Relaxed structures: Fe7Ir

Films of Fe7Ir with (100) faces were cut to different thicknesses. Each has the bulk's composition, and bare surfaces. Indices refer to the conventional cell of the ordered crystal (I4/mmm). On the cubic axes of the simpler crystal in which Fe and Ir aren't told apart, (100) is of the type {110}. The in-plane lattice was held at the bulk's, and all atoms relaxed.

Fe7Ir (I4/mmm), spin-polarized, relaxed in r2SCAN:
{"group": "I4/mmm", "cell": {"a": 4.119, "c": 11.545}, "sites": [["Fe", "2a", 0, 0, 0], ["Fe", "4e", 0, 0, 0.248], ["Fe", "8g", 0, 0.5, 0.1281], ["Ir", "2b", 0, 0, 0.5]]}

The (100) surface of Fe7Ir (I4/mmm), 4.0 Å film, spin-polarized, relaxed in r2SCAN:
16
Lattice="11.5527 0 0 0 4.1181 0 0 0 15.0101" pbc="T T F"
Fe 4.254 0 6.353
Fe 7.299 0 6.353
Fe 1.444 0 6.459
Fe 10.109 0 6.459
Fe 5.776 2.059 6.482
Fe 2.887 2.059 6.618
Fe 8.665 2.059 6.618
Ir 0 2.059 6.711
Ir 5.776 0 8.299
Fe 2.889 0 8.392
Fe 8.664 0 8.392
Fe 0 0 8.528
Fe 4.333 2.059 8.551
Fe 7.22 2.059 8.551
Fe 1.523 2.059 8.658
Fe 10.03 2.059 8.658

The (100) surface of Fe7Ir (I4/mmm), 4.0 Å film, spin-polarized, relaxed in PBEsol:
16
Lattice="11.4357 0 0 0 4.02 0 0 0 15.0101" pbc="T T F"
Fe 4.182 0 6.418
Fe 7.253 0 6.418
Fe 5.718 2.01 6.452
Fe 1.425 0 6.596
Fe 10.01 0 6.596
Fe 2.796 2.01 6.563
Fe 8.639 2.01 6.563
Ir 0 2.01 6.679
Ir 5.718 0 8.331
Fe 2.922 0 8.448
Fe 8.514 0 8.448
Fe 4.292 2.01 8.414
Fe 7.143 2.01 8.414
Fe 0 0 8.558
Fe 1.535 2.01 8.592
Fe 9.9 2.01 8.592

The (100) surface of Fe7Ir (I4/mmm), 6.0 Å film, spin-polarized, relaxed in r2SCAN:
24
Lattice="11.5527 0 0 0 4.1181 0 0 0 17.0201" pbc="T T F"
Fe 1.461 0 6.449
Fe 10.091 0 6.449
Fe 4.287 0 6.454
Fe 7.266 0 6.454
Ir 0 2.059 6.521
Fe 2.912 2.059 6.465
Fe 5.776 2.059 6.49
Fe 8.64 2.059 6.465
Fe 0 0 8.51
Fe 2.864 0 8.51
Ir 5.776 0 8.51
Fe 8.689 0 8.51
Fe 1.487 2.059 8.51
Fe 4.286 2.059 8.51
Fe 7.267 2.059 8.51
Fe 10.066 2.059 8.51
Ir 0 2.059 10.499
Fe 5.776 2.059 10.53
Fe 1.461 0 10.571
Fe 4.287 0 10.566
Fe 7.266 0 10.566
Fe 10.091 0 10.571
Fe 2.912 2.059 10.555
Fe 8.64 2.059 10.555

The (100) surface of Fe7Ir (I4/mmm), 6.0 Å film, spin-polarized, relaxed in PBEsol:
24
Lattice="11.4357 0 0 0 4.02 0 0 0 17.0201" pbc="T T F"
Fe 1.455 0 6.502
Fe 4.236 0 6.493
Fe 7.2 0 6.493
Fe 9.981 0 6.502
Fe 2.837 2.01 6.54
Fe 8.599 2.01 6.54
Ir 0 2.01 6.552
Fe 5.718 2.01 6.556
Fe 0 0 8.51
Fe 2.857 0 8.51
Ir 5.718 0 8.51
Fe 8.579 0 8.51
Fe 1.489 2.01 8.51
Fe 4.227 2.01 8.51
Fe 7.209 2.01 8.51
Fe 9.947 2.01 8.51
Fe 1.455 0 10.518
Fe 4.236 0 10.527
Fe 7.2 0 10.527
Fe 9.981 0 10.518
Ir 0 2.01 10.468
Fe 2.837 2.01 10.48
Fe 5.718 2.01 10.464
Fe 8.599 2.01 10.48

The (100) surface of Fe7Ir (I4/mmm), 8.0 Å film, spin-polarized, relaxed in r2SCAN:
32
Lattice="11.5527 0 0 0 4.1181 0 0 0 19.0302" pbc="T T F"
Fe 1.456 0 6.433
Fe 4.281 0 6.417
Fe 7.272 0 6.417
Fe 10.097 0 6.433
Fe 5.776 2.059 6.428
Ir 0 2.059 6.527
Fe 2.904 2.059 6.485
Fe 8.649 2.059 6.485
Ir 5.776 0 8.443
Fe 0 0 8.509
Fe 2.864 0 8.476
Fe 8.689 0 8.476
Fe 1.482 2.059 8.508
Fe 4.295 2.059 8.479
Fe 7.258 2.059 8.479
Fe 10.071 2.059 8.508
Fe 4.295 0 10.523
Fe 7.258 0 10.523
Fe 5.776 2.059 10.522
Fe 1.482 0 10.551
Fe 10.071 0 10.551
Ir 0 2.059 10.587
Fe 2.913 2.059 10.554
Fe 8.64 2.059 10.554
Fe 2.872 0 12.546
Ir 5.776 0 12.504
Fe 8.68 0 12.546
Fe 0 0 12.602
Fe 1.495 2.059 12.613
Fe 4.32 2.059 12.597
Fe 7.232 2.059 12.597
Fe 10.058 2.059 12.613

The (100) surface of Fe7Ir (I4/mmm), 8.0 Å film, spin-polarized, relaxed in PBEsol:
32
Lattice="11.4357 0 0 0 4.02 0 0 0 19.0302" pbc="T T F"
Fe 1.455 0 6.521
Fe 4.224 0 6.481
Fe 7.212 0 6.481
Fe 9.981 0 6.521
Ir 0 2.01 6.549
Fe 5.718 2.01 6.548
Fe 2.824 2.01 6.551
Fe 8.612 2.01 6.551
Fe 0 0 8.523
Fe 2.857 0 8.5
Ir 5.718 0 8.476
Fe 8.579 0 8.5
Fe 1.472 2.01 8.521
Fe 4.236 2.01 8.499
Fe 7.199 2.01 8.499
Fe 9.963 2.01 8.521
Fe 1.481 0 10.531
Fe 4.246 0 10.509
Fe 7.19 0 10.509
Fe 9.954 0 10.531
Fe 2.861 2.01 10.53
Fe 5.718 2.01 10.507
Fe 8.574 2.01 10.53
Ir 0 2.01 10.555
Fe 0 0 12.482
Fe 2.894 0 12.479
Ir 5.718 0 12.481
Fe 8.542 0 12.479
Fe 1.494 2.01 12.549
Fe 4.263 2.01 12.509
Fe 7.172 2.01 12.509
Fe 9.942 2.01 12.549

The (100) surface of Fe7Ir (I4/mmm), 10.1 Å film, spin-polarized, relaxed in r2SCAN:
40
Lattice="11.5527 0 0 0 4.1181 0 0 0 21.0403" pbc="T T F"
Fe 1.461 0 6.408
Fe 4.288 0 6.41
Fe 7.265 0 6.41
Fe 10.092 0 6.408
Fe 5.776 2.059 6.421
Ir 0 2.059 6.491
Fe 2.916 2.059 6.46
Fe 8.637 2.059 6.46
Ir 5.776 0 8.448
Fe 0 0 8.468
Fe 2.869 0 8.466
Fe 8.684 0 8.466
Fe 1.488 2.059 8.471
Fe 4.298 2.059 8.469
Fe 7.255 2.059 8.469
Fe 10.065 2.059 8.471
Fe 1.48 0 10.52
Fe 4.3 0 10.52
Fe 7.253 0 10.52
Fe 10.072 0 10.52
Ir 0 2.059 10.52
Fe 2.912 2.059 10.52
Fe 5.776 2.059 10.52
Fe 8.641 2.059 10.52
Fe 0 0 12.572
Fe 2.869 0 12.574
Ir 5.776 0 12.592
Fe 8.684 0 12.574
Fe 1.488 2.059 12.569
Fe 4.298 2.059 12.571
Fe 7.255 2.059 12.571
Fe 10.065 2.059 12.569
Ir 0 2.059 14.549
Fe 1.461 0 14.633
Fe 4.288 0 14.631
Fe 7.265 0 14.631
Fe 10.092 0 14.633
Fe 2.916 2.059 14.58
Fe 5.776 2.059 14.62
Fe 8.637 2.059 14.58

The (100) surface of Fe7Ir (I4/mmm), 10.1 Å film, spin-polarized, relaxed in PBEsol:
40
Lattice="11.4357 0 0 0 4.02 0 0 0 21.0403" pbc="T T F"
Fe 1.459 0 6.507
Fe 4.231 0 6.489
Fe 7.205 0 6.489
Fe 9.977 0 6.507
Ir 0 2.01 6.541
Fe 2.838 2.01 6.545
Fe 8.598 2.01 6.545
Fe 5.718 2.01 6.554
Fe 0 0 8.512
Fe 2.859 0 8.506
Ir 5.718 0 8.491
Fe 8.576 0 8.506
Fe 1.48 2.01 8.507
Fe 4.236 2.01 8.514
Fe 7.199 2.01 8.514
Fe 9.955 2.01 8.507
Fe 1.473 0 10.52
Fe 4.248 0 10.52
Fe 7.188 0 10.52
Fe 9.962 0 10.52
Ir 0 2.01 10.52
Fe 2.859 2.01 10.52
Fe 5.718 2.01 10.52
Fe 8.576 2.01 10.52
Fe 0 0 12.528
Fe 2.859 0 12.534
Ir 5.718 0 12.55
Fe 8.576 0 12.534
Fe 1.48 2.01 12.533
Fe 4.236 2.01 12.526
Fe 7.199 2.01 12.526
Fe 9.955 2.01 12.533
Fe 1.459 0 14.533
Fe 9.977 0 14.533
Ir 0 2.01 14.5
Fe 2.838 2.01 14.495
Fe 5.718 2.01 14.486
Fe 8.598 2.01 14.495
Fe 4.231 0 14.552
Fe 7.205 0 14.552
